Relaxed structures: AuBiF4

In AuBiF4, every F atom was replaced by H, Cl or Br. Each began in the structure of AuBiF4, and the atoms and the lattice relaxed within its symmetry.

AuBiH4 (Cmmm), unstable to distortion according to a learned potential, relaxed in PBE+D3(BJ):
{"group": "Cmmm", "cell": {"a": 6.541, "b": 7.315, "c": 3.165}, "sites": [["Au", "2c", 0, 0.5, 0.5], ["Bi", "2a", 0, 0, 0], ["H", "4g", 0.1671, 0.5, 0], ["H", "4j", 0, 0.2655, 0.5]]}
